Relaxed structures: Ta2Nb2VMoN6

In Ta2Nb2VMoN6, every V atom was replaced by Ti, Zr or Ru. Each began in the structure of Ta2Nb2VMoN6, and the atoms and the lattice relaxed within its symmetry.

Ta2Nb2VMoN6 (P-6), relaxed in PBE (VASP):
{"group": "P-6", "cell": {"a": 5.186, "c": 5.76}, "sites": [["Mo", "1e", "2/3", "1/3", 0], ["N", "6l", 0.3946, 0.0088, 0.2522], ["Nb", "1c", "1/3", "2/3", 0], ["Nb", "1d", "1/3", "2/3", 0.5], ["Ta", "2g", 0, 0, 0.2517], ["V", "1f", "2/3", "1/3", 0.5]]}

Ta2Nb2VMoN6 (P-6), relaxed in LDA (SIESTA):
{"group": "P-6", "cell": {"a": 5.104, "c": 5.663}, "sites": [["Mo", "1e", "2/3", "1/3", 0], ["N", "6l", 0.3957, 0.0073, 0.253], ["Nb", "1c", "1/3", "2/3", 0], ["Nb", "1d", "1/3", "2/3", 0.5], ["Ta", "2g", 0, 0, 0.2519], ["V", "1f", "2/3", "1/3", 0.5]]}

Ta2Nb2TiMoN6 (P-6), relaxed in PBEsol (Quantum ESPRESSO):
{"group": "P-6", "cell": {"a": 5.142, "c": 5.707}, "sites": [["Mo", "1e", "2/3", "1/3", 0], ["N", "6l", 0.3948, 0.0044, 0.2498], ["Nb", "1c", "1/3", "2/3", 0], ["Nb", "1d", "1/3", "2/3", 0.5], ["Ta", "2g", 0, 0, 0.2538], ["Ti", "1f", "2/3", "1/3", 0.5]]}

Ta2Nb2TiMoN6 (P-6), relaxed in PBE (VASP):
{"group": "P-6", "cell": {"a": 5.206, "c": 5.783}, "sites": [["Mo", "1e", "2/3", "1/3", 0], ["N", "6l", 0.3927, 0.0064, 0.2494], ["Nb", "1c", "1/3", "2/3", 0], ["Nb", "1d", "1/3", "2/3", 0.5], ["Ta", "2g", 0, 0, 0.2542], ["Ti", "1f", "2/3", "1/3", 0.5]]}

Ta2Nb2TiMoN6 (P-6), relaxed in LDA (SIESTA):
{"group": "P-6", "cell": {"a": 5.125, "c": 5.684}, "sites": [["Mo", "1e", "2/3", "1/3", 0], ["N", "6l", 0.3937, 0.0048, 0.2501], ["Nb", "1c", "1/3", "2/3", 0], ["Nb", "1d", "1/3", "2/3", 0.5], ["Ta", "2g", 0, 0, 0.254], ["Ti", "1f", "2/3", "1/3", 0.5]]}

Ta2Nb2ZrMoN6 (P-6), relaxed in r2SCAN (VASP):
{"group": "P-6", "cell": {"a": 5.24, "c": 5.853}, "sites": [["Mo", "1e", "2/3", "1/3", 0], ["N", "6l", 0.0039, 0.3886, 0.2431], ["Nb", "1c", "1/3", "2/3", 0], ["Nb", "1d", "1/3", "2/3", 0.5], ["Ta", "2g", 0, 0, 0.2545], ["Zr", "1f", "2/3", "1/3", 0.5]]}

Ta2Nb2ZrMoN6 (P-6), relaxed in PBEsol (Quantum ESPRESSO):
{"group": "P-6", "cell": {"a": 5.204, "c": 5.806}, "sites": [["Mo", "1e", "2/3", "1/3", 0], ["N", "6l", 0.003, 0.3901, 0.2427], ["Nb", "1c", "1/3", "2/3", 0], ["Nb", "1d", "1/3", "2/3", 0.5], ["Ta", "2g", 0, 0, 0.2528], ["Zr", "1f", "2/3", "1/3", 0.5]]}

Ta2Nb2ZrMoN6 (P-6), relaxed in PBE (VASP):
{"group": "P-6", "cell": {"a": 5.267, "c": 5.882}, "sites": [["Mo", "1e", "2/3", "1/3", 0], ["N", "6l", 0.0007, 0.3862, 0.2427], ["Nb", "1c", "1/3", "2/3", 0], ["Nb", "1d", "1/3", "2/3", 0.5], ["Ta", "2g", 0, 0, 0.2535], ["Zr", "1f", "2/3", "1/3", 0.5]]}

Ta2Nb2ZrMoN6 (P-6), relaxed in LDA (SIESTA):
{"group": "P-6", "cell": {"a": 5.188, "c": 5.783}, "sites": [["Mo", "1e", "2/3", "1/3", 0], ["N", "6l", 0.0029, 0.3887, 0.243], ["Nb", "1c", "1/3", "2/3", 0], ["Nb", "1d", "1/3", "2/3", 0.5], ["Ta", "2g", 0, 0, 0.2528], ["Zr", "1f", "2/3", "1/3", 0.5]]}

Ta2Nb2MoRuN6 (P-6), unstable to distortion according to a learned potential, relaxed in PBEsol (Quantum ESPRESSO):
{"group": "P-6", "cell": {"a": 5.143, "c": 5.791}, "sites": [["Mo", "1e", "2/3", "1/3", 0], ["N", "6l", 0.0031, 0.3907, 0.2481], ["Nb", "1c", "1/3", "2/3", 0], ["Nb", "1d", "1/3", "2/3", 0.5], ["Ru", "1f", "2/3", "1/3", 0.5], ["Ta", "2g", 0, 0, 0.248]]}

Ta2Nb2MoRuN6 (P-6), unstable to distortion according to a learned potential, relaxed in PBE (VASP):
{"group": "P-6", "cell": {"a": 5.207, "c": 5.875}, "sites": [["Mo", "1e", "2/3", "1/3", 0], ["N", "6l", 0.0018, 0.3868, 0.2475], ["Nb", "1c", "1/3", "2/3", 0], ["Nb", "1d", "1/3", "2/3", 0.5], ["Ru", "1f", "2/3", "1/3", 0.5], ["Ta", "2g", 0, 0, 0.2477]]}

Ta2Nb2MoRuN6 (P-6), unstable to distortion according to a learned potential, relaxed in LDA (SIESTA):
{"group": "P-6", "cell": {"a": 5.128, "c": 5.77}, "sites": [["Mo", "1e", "2/3", "1/3", 0], ["N", "6l", 0.003, 0.3893, 0.2481], ["Nb", "1c", "1/3", "2/3", 0], ["Nb", "1d", "1/3", "2/3", 0.5], ["Ru", "1f", "2/3", "1/3", 0.5], ["Ta", "2g", 0, 0, 0.2484]]}

Ta2Nb2ZrMoN6 (P-6), held on the lattice of Ta2Nb2VMoN6, relaxed in r2SCAN (VASP):
{"group": "P-6", "cell": {"a": 5.156, "c": 5.729}, "sites": [["Mo", "1e", "2/3", "1/3", 0], ["N", "6l", 0.0035, 0.3909, 0.2432], ["Nb", "1c", "1/3", "2/3", 0], ["Nb", "1d", "1/3", "2/3", 0.5], ["Ta", "2g", 0, 0, 0.2537], ["Zr", "1f", "2/3", "1/3", 0.5]]}

Ta2Nb2ZrMoN6 (P-6), held on the lattice of Ta2Nb2VMoN6, relaxed in PBEsol (Quantum ESPRESSO):
{"group": "P-6", "cell": {"a": 5.119, "c": 5.684}, "sites": [["Mo", "1e", "2/3", "1/3", 0], ["N", "6l", 0.0026, 0.3923, 0.243], ["Nb", "1c", "1/3", "2/3", 0], ["Nb", "1d", "1/3", "2/3", 0.5], ["Ta", "2g", 0, 0, 0.2523], ["Zr", "1f", "2/3", "1/3", 0.5]]}

Ta2Nb2ZrMoN6 (P-6), held on the lattice of Ta2Nb2VMoN6, relaxed in PBE (VASP):
{"group": "P-6", "cell": {"a": 5.186, "c": 5.76}, "sites": [["Mo", "1e", "2/3", "1/3", 0], ["N", "6l", 0.0003, 0.3884, 0.2429], ["Nb", "1c", "1/3", "2/3", 0], ["Nb", "1d", "1/3", "2/3", 0.5], ["Ta", "2g", 0, 0, 0.2529], ["Zr", "1f", "2/3", "1/3", 0.5]]}

Ta2Nb2ZrMoN6 (P-6), held on the lattice of Ta2Nb2VMoN6, relaxed in LDA (SIESTA):
{"group": "P-6", "cell": {"a": 5.104, "c": 5.663}, "sites": [["Mo", "1e", "2/3", "1/3", 0], ["N", "6l", 0.0025, 0.3908, 0.2432], ["Nb", "1c", "1/3", "2/3", 0], ["Nb", "1d", "1/3", "2/3", 0.5], ["Ta", "2g", 0, 0, 0.2522], ["Zr", "1f", "2/3", "1/3", 0.5]]}
